Relaxed structures: Mg2SiO4

In Mg2SiO4, one Si atom in 6 was replaced by As, Se or Nb. All runs used one cell of 42 atoms, in which the atoms and the lattice relaxed.

As substituting for Si in Mg2SiO4 (P-3m1), 1 in 6, spin-polarized, relaxed in r2SCAN:
{"group": "R3", "cell": {"a": 10.302, "c": 14.539}, "sites": [["As", "3a", 0, 0, 0.3114], ["Mg", "9b", 0.0002, 0.6623, 0.3334], ["Mg", "9b", 0.0006, 0.1681, 0.8332], ["Mg", "9b", 0.0013, 0.1674, 0.1615], ["Mg", "9b", 0.1659, 0.4976, 0.1721], ["O", "3a", 0, 0, 0.0844], ["O", "3a", 0, 0, 0.4426], ["O", "3a", 0, 0, 0.7575], ["O", "9b", 0.0007, 0.8546, 0.5985], ["O", "9b", 0.0031, 0.3363, 0.9124], ["O", "9b", 0.0038, 0.4813, 0.0751], ["O", "9b", 0.1408, 0.3334, 0.7399], ["O", "9b", 0.1457, 0.1444, 0.9246], ["O", "9b", 0.1485, 0.3369, 0.0728], ["O", "9b", 0.1522, 0.1521, 0.2475], ["Si", "3a", 0, 0, 0.6461], ["Si", "3a", 0, 0, 0.9734], ["Si", "9b", 0.0007, 0.3294, 0.3573]]}

As substituting for Si in Mg2SiO4 (P-3m1), 1 in 6, spin-polarized, relaxed in PBEsol:
{"group": "R3", "cell": {"a": 10.319, "c": 14.564}, "sites": [["As", "3a", 0, 0, 0.3123], ["Mg", "9b", 0, 0.6625, 0.3333], ["Mg", "9b", 0.0007, 0.1681, 0.8332], ["Mg", "9b", 0.0011, 0.1674, 0.1619], ["Mg", "9b", 0.1657, 0.4974, 0.172], ["O", "3a", 0, 0, 0.0852], ["O", "3a", 0, 0, 0.4417], ["O", "3a", 0, 0, 0.7578], ["O", "9b", 0, 0.8466, 0.248], ["O", "9b", 0.0001, 0.4748, 0.4065], ["O", "9b", 0.0007, 0.8542, 0.5981], ["O", "9b", 0.0031, 0.3361, 0.9118], ["O", "9b", 0.0038, 0.4818, 0.075], ["O", "9b", 0.1461, 0.1448, 0.9247], ["O", "9b", 0.149, 0.337, 0.0728], ["Si", "3a", 0, 0, 0.6461], ["Si", "3a", 0, 0, 0.9738], ["Si", "9b", 0.0007, 0.3295, 0.3571]]}

As substituting for Si in Mg2SiO4 (P-3m1), 1 in 6, spin-polarized, relaxed in HSE06:
{"group": "R3", "cell": {"a": 10.315, "c": 14.537}, "sites": [["As", "3a", 0, 0, 0.6444], ["Mg", "9b", 0.0004, 0.6619, 0.6668], ["Mg", "9b", 0.0006, 0.1681, 0.1665], ["Mg", "9b", 0.0014, 0.1675, 0.4947], ["Mg", "9b", 0.1661, 0.4977, 0.5054], ["O", "3a", 0, 0, 0.0908], ["O", "3a", 0, 0, 0.4175], ["O", "3a", 0, 0, 0.7762], ["O", "9b", 0.0001, 0.3304, 0.5791], ["O", "9b", 0.0007, 0.8549, 0.9321], ["O", "9b", 0.0038, 0.4809, 0.4084], ["O", "9b", 0.1404, 0.3334, 0.0732], ["O", "9b", 0.1453, 0.144, 0.2579], ["O", "9b", 0.1482, 0.3368, 0.4059], ["O", "9b", 0.1507, 0.1506, 0.5811], ["Si", "3a", 0, 0, 0.3065], ["Si", "3a", 0, 0, 0.9795], ["Si", "9b", 0.0007, 0.3293, 0.6907]]}

Se substituting for Si in Mg2SiO4 (P-3m1), 1 in 6, relaxed in r2SCAN:
42
Lattice="3.0031 -5.1352 -4.775 -6.0395 0.0876 -4.8878 2.9115 5.1516 -4.8483" pbc="T T T"
Mg -1.577 2.602 -12.061
O -0.142 -1.842 -10.753
O -1.874 1.024 -10.736
O 1.631 1.057 -10.677
Mg -0.025 0.104 -9.61
Mg -3.105 5.157 -9.638
Se -2.713 -1.855 -9.422
Si 2.912 -1.661 -9.333
Si -0.115 3.51 -9.307
O 1.617 -0.898 -8.652
O 4.215 -0.942 -8.621
O -0.09 2.02 -8.592
O -1.415 4.237 -8.595
O -0.103 -3.346 -8.392
O -3.155 1.785 -8.439
O 2.926 1.808 -8.363
O -3.022 -3.398 -8.273
O -1.551 -0.802 -8.324
Mg 1.378 -2.473 -7.295
Mg -3.044 0.061 -7.277
Mg 2.896 0.071 -7.294
Mg -1.627 2.653 -7.295
Mg 1.423 2.664 -7.255
Mg -0.031 -5.051 -7.198
Mg -1.548 -2.522 -7.1
O 2.841 -1.616 -6.321
O -0.098 3.495 -6.176
O -3.054 -1.628 -6.071
O -4.413 1.033 -5.97
O -1.833 1.081 -5.956
O 1.29 -4.054 -5.885
O -0.054 -1.838 -5.853
O 1.567 1.022 -5.926
O 2.93 3.206 -5.892
Si 2.877 1.705 -5.176
Si -3.138 1.808 -5.241
Si 0.018 -3.329 -5.134
Mg -0.212 0.148 -5.003
O -0.113 1.97 -3.862
O 1.959 -1.157 -3.788
O -1.734 -0.874 -3.763
Mg 1.386 2.574 -2.494

Se substituting for Si in Mg2SiO4 (P-3m1), 1 in 6, relaxed in PBEsol:
42
Lattice="3.001 -5.1429 -4.7889 -6.0481 0.0824 -4.9043 2.9146 5.1581 -4.8577" pbc="T T T"
Mg -1.584 2.603 -12.097
O -0.156 -1.842 -10.78
O -1.874 1.014 -10.766
O 1.622 1.053 -10.703
Mg -3.114 5.161 -9.674
Mg -0.034 0.101 -9.631
Se -2.714 -1.857 -9.452
Si 2.909 -1.668 -9.362
Si -0.119 3.511 -9.334
O 1.609 -0.901 -8.675
O 4.219 -0.944 -8.646
O -0.094 2.015 -8.614
O -1.426 4.243 -8.618
O -3.159 1.783 -8.456
O -0.111 -3.356 -8.406
O 2.927 1.806 -8.375
O -3.025 -3.402 -8.314
O -1.544 -0.804 -8.34
Mg 1.374 -2.484 -7.317
Mg -3.048 0.058 -7.299
Mg 2.897 0.065 -7.311
Mg -1.633 2.653 -7.314
Mg 1.421 2.663 -7.274
Mg -0.04 -5.063 -7.22
Mg -1.552 -2.524 -7.119
O 2.843 -1.632 -6.345
O -0.102 3.495 -6.2
O -3.064 -1.633 -6.098
O -4.43 1.034 -5.983
O -1.836 1.079 -5.971
O 1.291 -4.071 -5.902
O -0.055 -1.84 -5.868
O 1.564 1.018 -5.941
O 2.931 3.214 -5.908
Si 2.879 1.707 -5.185
Si -3.147 1.809 -5.249
Si 0.015 -3.339 -5.146
Mg -0.212 0.143 -5.016
O -0.113 1.963 -3.874
O 1.954 -1.148 -3.796
O -1.735 -0.876 -3.777
Mg 1.387 2.575 -2.501

Se substituting for Si in Mg2SiO4 (P-3m1), 1 in 6, relaxed in HSE06:
42
Lattice="3.0442 -5.1166 -4.7343 -6.0541 0.1472 -4.8678 2.9156 5.1863 -4.8869" pbc="T T T"
Mg -1.551 2.68 -12.034
O -0.107 -1.776 -10.717
O -1.876 1.146 -10.717
O 1.676 1.135 -10.67
Mg 0.018 0.176 -9.656
Mg -3.067 5.229 -9.561
Se -2.774 -1.865 -9.412
Si 2.952 -1.595 -9.307
Si -0.094 3.581 -9.316
O 4.256 -0.883 -8.603
O 1.654 -0.832 -8.633
O -0.073 2.088 -8.61
O -1.393 4.297 -8.594
O -1.64 -0.826 -8.45
O -0.055 -3.282 -8.363
O -3.167 1.855 -8.426
O 2.938 1.889 -8.368
O -3 -3.407 -8.128
Mg 1.418 -2.38 -7.251
Mg -3.069 0.106 -7.29
Mg 2.937 0.155 -7.305
Mg -1.617 2.711 -7.304
Mg 1.444 2.735 -7.255
Mg 4.437 -2.507 -7.242
Mg 0.034 -4.989 -7.139
Mg -1.549 -2.511 -7.08
O 2.922 -1.49 -6.286
O -0.092 3.556 -6.19
O -3.027 -1.559 -6.04
O -4.404 1.076 -5.971
O -1.829 1.131 -5.978
O 1.573 1.081 -5.931
O 2.945 3.254 -5.88
O 1.321 -3.939 -5.848
O -0.061 -1.768 -5.839
Si -3.136 1.853 -5.252
Si 2.885 1.751 -5.182
Si 0.036 -3.25 -5.099
Mg -0.228 0.213 -5.003
O -0.119 2.025 -3.868
O 1.945 -1.225 -3.781
O -1.725 -0.836 -3.731

Nb substituting for Si in Mg2SiO4 (P-3m1), 1 in 6, spin-polarized, relaxed in r2SCAN:
{"group": "R3", "cell": {"a": 10.301, "c": 14.605}, "sites": [["Mg", "9b", 0.0014, 0.1692, 0.8331], ["Mg", "9b", 0.0016, 0.1669, 0.1612], ["Mg", "9b", 0.004, 0.6698, 0.6633], ["Mg", "9b", 0.1661, 0.4962, 0.1752], ["Nb", "3a", 0, 0, 0.3182], ["O", "3a", 0, 0, 0.0833], ["O", "3a", 0, 0, 0.447], ["O", "3a", 0, 0, 0.7585], ["O", "9b", 0.0002, 0.8414, 0.2444], ["O", "9b", 0.0011, 0.855, 0.6003], ["O", "9b", 0.0037, 0.3367, 0.9127], ["O", "9b", 0.0082, 0.4844, 0.0747], ["O", "9b", 0.1384, 0.3334, 0.7396], ["O", "9b", 0.1459, 0.144, 0.9242], ["O", "9b", 0.1521, 0.3412, 0.0717], ["Si", "3a", 0, 0, 0.6477], ["Si", "3a", 0, 0, 0.9728], ["Si", "9b", 0.0006, 0.3275, 0.3573]]}

Nb substituting for Si in Mg2SiO4 (P-3m1), 1 in 6, spin-polarized, relaxed in PBEsol:
{"group": "R3", "cell": {"a": 10.312, "c": 14.634}, "sites": [["Mg", "9b", 0.0014, 0.1692, 0.1664], ["Mg", "9b", 0.0014, 0.1668, 0.4947], ["Mg", "9b", 0.0038, 0.6696, 0.9969], ["Mg", "9b", 0.1661, 0.4962, 0.5083], ["Nb", "3a", 0, 0, 0.6516], ["O", "3a", 0, 0, 0.0922], ["O", "3a", 0, 0, 0.4173], ["O", "3a", 0, 0, 0.7799], ["O", "9b", 0.0003, 0.8418, 0.5783], ["O", "9b", 0.0011, 0.8544, 0.9334], ["O", "9b", 0.004, 0.3367, 0.2454], ["O", "9b", 0.0081, 0.485, 0.4081], ["O", "9b", 0.1389, 0.3334, 0.0727], ["O", "9b", 0.1464, 0.1446, 0.2575], ["O", "9b", 0.1527, 0.3411, 0.4051], ["Si", "3a", 0, 0, 0.3064], ["Si", "3a", 0, 0, 0.981], ["Si", "9b", 0.0006, 0.3273, 0.6903]]}
